Relaxed structures: WP

Biaxial strain was applied to WP in the (010) plane. Positive strain is tensile. The atoms and the rest of the lattice relaxed, so that the only stress is the imposed one.

WP (Pnma), -2% biaxial strain in the (010) plane, relaxed in r2SCAN (our DFT code):
{"group": "Pnma", "cell": {"a": 5.622, "b": 3.329, "c": 6.083}, "sites": [["P", "4c", 0.182, 0.25, 0.4304], ["W", "4c", 0.015, 0.25, 0.8133]]}

WP (Pnma), -2% biaxial strain in the (010) plane, relaxed in PBEsol (our DFT code):
{"group": "Pnma", "cell": {"a": 5.573, "b": 3.292, "c": 6.099}, "sites": [["P", "4c", 0.1788, 0.25, 0.4325], ["W", "4c", 0.0146, 0.25, 0.8129]]}

WP (Pnma), -2% biaxial strain in the (010) plane, relaxed in r2SCAN-L (VASP):
{"group": "Pnma", "cell": {"a": 5.689, "b": 3.354, "c": 6.072}, "sites": [["P", "4c", 0.1857, 0.25, 0.4289], ["W", "4c", 0.016, 0.25, 0.8132]]}

WP (Pnma), -2% biaxial strain in the (010) plane, relaxed in HSE06 (our DFT code):
{"group": "Pnma", "cell": {"a": 5.599, "b": 3.301, "c": 6.07}, "sites": [["P", "4c", 0.1799, 0.25, 0.4315], ["W", "4c", 0.0156, 0.25, 0.8139]]}

WP (Pnma), -1% biaxial strain in the (010) plane, relaxed in r2SCAN (our DFT code):
{"group": "Pnma", "cell": {"a": 5.68, "b": 3.295, "c": 6.145}, "sites": [["P", "4c", 0.1836, 0.25, 0.4317], ["W", "4c", 0.0144, 0.25, 0.8128]]}

WP (Pnma), -1% biaxial strain in the (010) plane, relaxed in PBEsol (our DFT code):
{"group": "Pnma", "cell": {"a": 5.629, "b": 3.257, "c": 6.162}, "sites": [["P", "4c", 0.1803, 0.25, 0.434], ["W", "4c", 0.0139, 0.25, 0.8123]]}

WP (Pnma), -1% biaxial strain in the (010) plane, relaxed in r2SCAN-L (VASP):
{"group": "Pnma", "cell": {"a": 5.747, "b": 3.318, "c": 6.134}, "sites": [["P", "4c", 0.1873, 0.25, 0.4304], ["W", "4c", 0.0153, 0.25, 0.8128]]}

WP (Pnma), -1% biaxial strain in the (010) plane, relaxed in HSE06 (our DFT code):
{"group": "Pnma", "cell": {"a": 5.656, "b": 3.269, "c": 6.132}, "sites": [["P", "4c", 0.1812, 0.25, 0.4329], ["W", "4c", 0.0148, 0.25, 0.8134]]}

WP (Pnma), +1% biaxial strain in the (010) plane, relaxed in r2SCAN (our DFT code):
{"group": "Pnma", "cell": {"a": 5.795, "b": 3.241, "c": 6.269}, "sites": [["P", "4c", 0.1872, 0.25, 0.4331], ["W", "4c", 0.0132, 0.25, 0.8123]]}

WP (Pnma), +1% biaxial strain in the (010) plane, relaxed in PBEsol (our DFT code):
{"group": "Pnma", "cell": {"a": 5.743, "b": 3.197, "c": 6.286}, "sites": [["P", "4c", 0.1835, 0.25, 0.4362], ["W", "4c", 0.0125, 0.25, 0.8111]]}

WP (Pnma), +1% biaxial strain in the (010) plane, relaxed in r2SCAN-L (VASP):
{"group": "Pnma", "cell": {"a": 5.863, "b": 3.26, "c": 6.257}, "sites": [["P", "4c", 0.191, 0.25, 0.4319], ["W", "4c", 0.014, 0.25, 0.8122]]}

WP (Pnma), +1% biaxial strain in the (010) plane, relaxed in HSE06 (our DFT code):
{"group": "Pnma", "cell": {"a": 5.771, "b": 3.215, "c": 6.255}, "sites": [["P", "4c", 0.1843, 0.25, 0.4346], ["W", "4c", 0.0134, 0.25, 0.8126]]}

WP (Pnma), +2% biaxial strain in the (010) plane, relaxed in r2SCAN (our DFT code):
{"group": "Pnma", "cell": {"a": 5.852, "b": 3.218, "c": 6.331}, "sites": [["P", "4c", 0.1895, 0.25, 0.4333], ["W", "4c", 0.0124, 0.25, 0.8122]]}

WP (Pnma), +2% biaxial strain in the (010) plane, relaxed in PBEsol (our DFT code):
{"group": "Pnma", "cell": {"a": 5.8, "b": 3.167, "c": 6.348}, "sites": [["P", "4c", 0.1853, 0.25, 0.4371], ["W", "4c", 0.0116, 0.25, 0.8102]]}

WP (Pnma), +2% biaxial strain in the (010) plane, relaxed in LDA (GPAW):
{"group": "Pnma", "cell": {"a": 5.771, "b": 3.152, "c": 6.312}, "sites": [["P", "4c", 0.1861, 0.25, 0.4367], ["W", "4c", 0.0115, 0.25, 0.8103]]}

WP (Pnma), +2% biaxial strain in the (010) plane, relaxed in r2SCAN-L (VASP):
{"group": "Pnma", "cell": {"a": 5.921, "b": 3.236, "c": 6.319}, "sites": [["P", "4c", 0.1934, 0.25, 0.4321], ["W", "4c", 0.0131, 0.25, 0.812]]}

WP (Pnma), +2% biaxial strain in the (010) plane, relaxed in r2SCAN+SOC (our DFT code):
{"group": "Pnma", "cell": {"a": 5.853, "b": 3.218, "c": 6.327}, "sites": [["P", "4c", 0.1892, 0.25, 0.4333], ["W", "4c", 0.0126, 0.25, 0.8123]]}

WP (Pnma), +2% biaxial strain in the (010) plane, relaxed in HSE06 (our DFT code):
{"group": "Pnma", "cell": {"a": 5.828, "b": 3.192, "c": 6.317}, "sites": [["P", "4c", 0.1863, 0.25, 0.4348], ["W", "4c", 0.0126, 0.25, 0.8124]]}

WP (Pnma), +2% biaxial strain in the (010) plane, other dimensions held, relaxed in r2SCAN (our DFT code):
{"group": "Pnma", "cell": {"a": 5.852, "b": 3.266, "c": 6.331}, "sites": [["P", "4c", 0.1905, 0.25, 0.4319], ["W", "4c", 0.0129, 0.25, 0.8126]]}

WP (Pnma), +2% biaxial strain in the (010) plane, other dimensions held, relaxed in PBEsol (our DFT code):
{"group": "Pnma", "cell": {"a": 5.8, "b": 3.227, "c": 6.348}, "sites": [["P", "4c", 0.1864, 0.25, 0.435], ["W", "4c", 0.0123, 0.25, 0.8112]]}

WP (Pnma), +2% biaxial strain in the (010) plane, other dimensions held, relaxed in r2SCAN-L (VASP):
{"group": "Pnma", "cell": {"a": 5.921, "b": 3.287, "c": 6.319}, "sites": [["P", "4c", 0.1943, 0.25, 0.4307], ["W", "4c", 0.0137, 0.25, 0.8127]]}

WP (Pnma), +2% biaxial strain in the (010) plane, other dimensions held, relaxed in HSE06 (our DFT code):
{"group": "Pnma", "cell": {"a": 5.828, "b": 3.241, "c": 6.317}, "sites": [["P", "4c", 0.1872, 0.25, 0.4336], ["W", "4c", 0.0133, 0.25, 0.8129]]}
